Relaxed structures: Ca2LaIn9

In Ca2LaIn9, one Ca atom in 4 was replaced by Mg, Sc or Sr. All runs used one cell of 24 atoms, in which the atoms and the lattice relaxed.

Ca2LaIn9 (P4/mmm), relaxed in r2SCAN+SOC:
{"group": "P4/mmm", "cell": {"a": 4.718, "c": 14.061}, "sites": [["Ca", "2g", 0, 0, 0.3352], ["In", "1c", 0.5, 0.5, 0], ["In", "2e", 0, 0.5, 0.5], ["In", "2h", 0.5, 0.5, 0.3333], ["In", "4i", 0, 0.5, 0.1719], ["La", "1a", 0, 0, 0]]}

Ca2LaIn9 (P4/mmm), relaxed in HSE06:
{"group": "P4/mmm", "cell": {"a": 4.732, "c": 14.114}, "sites": [["Ca", "2g", 0, 0, 0.3343], ["In", "1c", 0.5, 0.5, 0], ["In", "2e", 0, 0.5, 0.5], ["In", "2h", 0.5, 0.5, 0.3328], ["In", "4i", 0, 0.5, 0.1708], ["La", "1a", 0, 0, 0]]}

Ca2LaIn9 (P4/mmm), relaxed in HSE12:
{"group": "P4/mmm", "cell": {"a": 4.724, "c": 14.095}, "sites": [["Ca", "2g", 0, 0, 0.3343], ["In", "1c", 0.5, 0.5, 0], ["In", "2e", 0, 0.5, 0.5], ["In", "2h", 0.5, 0.5, 0.3328], ["In", "4i", 0, 0.5, 0.171], ["La", "1a", 0, 0, 0]]}

Mg substituting for Ca in Ca2LaIn9 (P4/mmm), 1 in 4, relaxed in r2SCAN:
{"group": "I4mm", "cell": {"a": 6.668, "c": 27.988}, "sites": [["Ca", "2a", 0, 0, 0.3325], ["Ca", "2a", 0, 0, 0.669], ["Ca", "2a", 0, 0, 0.8301], ["In", "4b", 0, 0.5, 0.1672], ["In", "4b", 0, 0.5, 0.3345], ["In", "4b", 0, 0.5, 0.4976], ["In", "8c", 0.2433, 0.2433, 0.2476], ["In", "8c", 0.2482, 0.2482, 0.0884], ["In", "8c", 0.249, 0.249, 0.9141], ["La", "2a", 0, 0, 0.0018], ["La", "2a", 0, 0, 0.5017], ["Mg", "2a", 0, 0, 0.1658]]}

Mg substituting for Ca in Ca2LaIn9 (P4/mmm), 1 in 4, relaxed in PBEsol:
{"group": "I4mm", "cell": {"a": 6.598, "c": 27.663}, "sites": [["Ca", "2a", 0, 0, 0.3324], ["Ca", "2a", 0, 0, 0.6685], ["Ca", "2a", 0, 0, 0.8308], ["In", "4b", 0, 0.5, 0.1672], ["In", "4b", 0, 0.5, 0.3342], ["In", "4b", 0, 0.5, 0.4983], ["In", "8c", 0.2445, 0.2445, 0.2481], ["In", "8c", 0.2483, 0.2483, 0.0875], ["In", "8c", 0.2495, 0.2495, 0.9145], ["La", "2a", 0, 0, 0.0013], ["La", "2a", 0, 0, 0.5015], ["Mg", "2a", 0, 0, 0.1658]]}

Mg substituting for Ca in Ca2LaIn9 (P4/mmm), 1 in 4, relaxed in HSE06:
{"group": "I4mm", "cell": {"a": 6.686, "c": 28.072}, "sites": [["Ca", "2a", 0, 0, 0.3328], ["Ca", "2a", 0, 0, 0.6686], ["Ca", "2a", 0, 0, 0.8306], ["In", "4b", 0, 0.5, 0.167], ["In", "4b", 0, 0.5, 0.3349], ["In", "4b", 0, 0.5, 0.4979], ["In", "8c", 0.2432, 0.2432, 0.2476], ["In", "8c", 0.2484, 0.2484, 0.0877], ["In", "8c", 0.2491, 0.2491, 0.9146], ["La", "2a", 0, 0, 0.0018], ["La", "2a", 0, 0, 0.5017], ["Mg", "2a", 0, 0, 0.1651]]}

Mg substituting for Ca in Ca2LaIn9 (P4/mmm), 1 in 4, relaxed in HSE12:
{"group": "I4mm", "cell": {"a": 6.674, "c": 28.032}, "sites": [["Ca", "2a", 0, 0, 0.3327], ["Ca", "2a", 0, 0, 0.6687], ["Ca", "2a", 0, 0, 0.8304], ["In", "4b", 0, 0.5, 0.167], ["In", "4b", 0, 0.5, 0.3351], ["In", "4b", 0, 0.5, 0.4976], ["In", "8c", 0.2432, 0.2432, 0.2475], ["In", "8c", 0.2485, 0.2485, 0.0879], ["In", "8c", 0.2491, 0.2491, 0.9145], ["La", "2a", 0, 0, 0.0019], ["La", "2a", 0, 0, 0.5017], ["Mg", "2a", 0, 0, 0.1652]]}

Sc substituting for Ca in Ca2LaIn9 (P4/mmm), 1 in 4, relaxed in r2SCAN:
{"group": "I4mm", "cell": {"a": 6.632, "c": 27.909}, "sites": [["Ca", "2a", 0, 0, 0.332], ["Ca", "2a", 0, 0, 0.6682], ["Ca", "2a", 0, 0, 0.8291], ["In", "4b", 0, 0.5, 0.0006], ["In", "4b", 0, 0.5, 0.1672], ["In", "4b", 0, 0.5, 0.3323], ["In", "8c", 0.245, 0.245, 0.2477], ["In", "8c", 0.2464, 0.2464, 0.0884], ["In", "8c", 0.2491, 0.2491, 0.9139], ["La", "2a", 0, 0, 0.0011], ["La", "2a", 0, 0, 0.5024], ["Sc", "2a", 0, 0, 0.1671]]}

Sc substituting for Ca in Ca2LaIn9 (P4/mmm), 1 in 4, relaxed in PBEsol:
{"group": "I4mm", "cell": {"a": 6.56, "c": 27.582}, "sites": [["Ca", "2a", 0, 0, 0.3321], ["Ca", "2a", 0, 0, 0.668], ["Ca", "2a", 0, 0, 0.8294], ["In", "4b", 0, 0.5, 0.0008], ["In", "4b", 0, 0.5, 0.1672], ["In", "4b", 0, 0.5, 0.3322], ["In", "8c", 0.2454, 0.2454, 0.2478], ["In", "8c", 0.2466, 0.2466, 0.0879], ["In", "8c", 0.2493, 0.2493, 0.9143], ["La", "2a", 0, 0, 0.001], ["La", "2a", 0, 0, 0.5023], ["Sc", "2a", 0, 0, 0.1671]]}

Sc substituting for Ca in Ca2LaIn9 (P4/mmm), 1 in 4, relaxed in HSE06:
{"group": "I4mm", "cell": {"a": 6.645, "c": 27.979}, "sites": [["Ca", "2a", 0, 0, 0.3323], ["Ca", "2a", 0, 0, 0.6678], ["Ca", "2a", 0, 0, 0.8292], ["In", "4b", 0, 0.5, 0.0008], ["In", "4b", 0, 0.5, 0.1671], ["In", "4b", 0, 0.5, 0.3324], ["In", "8c", 0.2449, 0.2449, 0.2475], ["In", "8c", 0.2464, 0.2464, 0.088], ["In", "8c", 0.249, 0.249, 0.9144], ["La", "2a", 0, 0, 0.0012], ["La", "2a", 0, 0, 0.5026], ["Sc", "2a", 0, 0, 0.1667]]}

Sc substituting for Ca in Ca2LaIn9 (P4/mmm), 1 in 4, relaxed in HSE12:
{"group": "I4mm", "cell": {"a": 6.633, "c": 27.939}, "sites": [["Ca", "2a", 0, 0, 0.3322], ["Ca", "2a", 0, 0, 0.6679], ["Ca", "2a", 0, 0, 0.8292], ["In", "4b", 0, 0.5, 0.0007], ["In", "4b", 0, 0.5, 0.1671], ["In", "4b", 0, 0.5, 0.3325], ["In", "8c", 0.245, 0.245, 0.2475], ["In", "8c", 0.2465, 0.2465, 0.0881], ["In", "8c", 0.249, 0.249, 0.9143], ["La", "2a", 0, 0, 0.0012], ["La", "2a", 0, 0, 0.5026], ["Sc", "2a", 0, 0, 0.1667]]}

Sr substituting for Ca in Ca2LaIn9 (P4/mmm), 1 in 4, relaxed in r2SCAN:
{"group": "I4mm", "cell": {"a": 6.709, "c": 28.27}, "sites": [["Ca", "2a", 0, 0, 0.3325], ["Ca", "2a", 0, 0, 0.6671], ["Ca", "2a", 0, 0, 0.8344], ["In", "4b", 0, 0.5, 0.0001], ["In", "4b", 0, 0.5, 0.1661], ["In", "4b", 0, 0.5, 0.3336], ["In", "8c", 0.2457, 0.2457, 0.7518], ["In", "8c", 0.2481, 0.2481, 0.5842], ["In", "8c", 0.249, 0.249, 0.414], ["La", "2a", 0, 0, 0.4988], ["La", "2a", 0, 0, 0.9989], ["Sr", "2a", 0, 0, 0.1683]]}

Sr substituting for Ca in Ca2LaIn9 (P4/mmm), 1 in 4, relaxed in PBEsol:
{"group": "I4mm", "cell": {"a": 6.63, "c": 27.934}, "sites": [["Ca", "2a", 0, 0, 0.3327], ["Ca", "2a", 0, 0, 0.6671], ["Ca", "2a", 0, 0, 0.8343], ["In", "4b", 0, 0.5, 0.1662], ["In", "4b", 0, 0.5, 0.3336], ["In", "4b", 0, 0.5, 0.5], ["In", "8c", 0.2463, 0.2463, 0.7516], ["In", "8c", 0.2482, 0.2482, 0.584], ["In", "8c", 0.2493, 0.2493, 0.4144], ["La", "2a", 0, 0, 0.4988], ["La", "2a", 0, 0, 0.9991], ["Sr", "2a", 0, 0, 0.1681]]}

Sr substituting for Ca in Ca2LaIn9 (P4/mmm), 1 in 4, relaxed in r2SCAN+SOC:
{"group": "I4mm", "cell": {"a": 6.706, "c": 28.258}, "sites": [["Ca", "2a", 0, 0, 0.3325], ["Ca", "2a", 0, 0, 0.6671], ["Ca", "2a", 0, 0, 0.8344], ["In", "4b", 0, 0.5, 0.0001], ["In", "4b", 0, 0.5, 0.166], ["In", "4b", 0, 0.5, 0.3337], ["In", "8c", 0.2457, 0.2457, 0.7518], ["In", "8c", 0.2481, 0.2481, 0.5843], ["In", "8c", 0.249, 0.249, 0.414], ["La", "2a", 0, 0, 0.4988], ["La", "2a", 0, 0, 0.9989], ["Sr", "2a", 0, 0, 0.1683]]}

Sr substituting for Ca in Ca2LaIn9 (P4/mmm), 1 in 4, relaxed in HSE06:
{"group": "I4mm", "cell": {"a": 6.723, "c": 28.356}, "sites": [["Ca", "2a", 0, 0, 0.333], ["Ca", "2a", 0, 0, 0.6667], ["Ca", "2a", 0, 0, 0.8347], ["In", "4b", 0, 0.5, 0.0001], ["In", "4b", 0, 0.5, 0.1659], ["In", "4b", 0, 0.5, 0.3338], ["In", "8c", 0.2462, 0.2462, 0.7517], ["In", "8c", 0.2485, 0.2485, 0.5838], ["In", "8c", 0.2491, 0.2491, 0.4146], ["La", "2a", 0, 0, 0.4989], ["La", "2a", 0, 0, 0.999], ["Sr", "2a", 0, 0, 0.1679]]}

Sr substituting for Ca in Ca2LaIn9 (P4/mmm), 1 in 4, relaxed in HSE12:
{"group": "I4mm", "cell": {"a": 6.711, "c": 28.314}, "sites": [["Ca", "2a", 0, 0, 0.3329], ["Ca", "2a", 0, 0, 0.6667], ["Ca", "2a", 0, 0, 0.8346], ["In", "4b", 0, 0.5, 0.0002], ["In", "4b", 0, 0.5, 0.1658], ["In", "4b", 0, 0.5, 0.3338], ["In", "8c", 0.2462, 0.2462, 0.7516], ["In", "8c", 0.2486, 0.2486, 0.5839], ["In", "8c", 0.2491, 0.2491, 0.4145], ["La", "2a", 0, 0, 0.499], ["La", "2a", 0, 0, 0.9989], ["Sr", "2a", 0, 0, 0.1679]]}
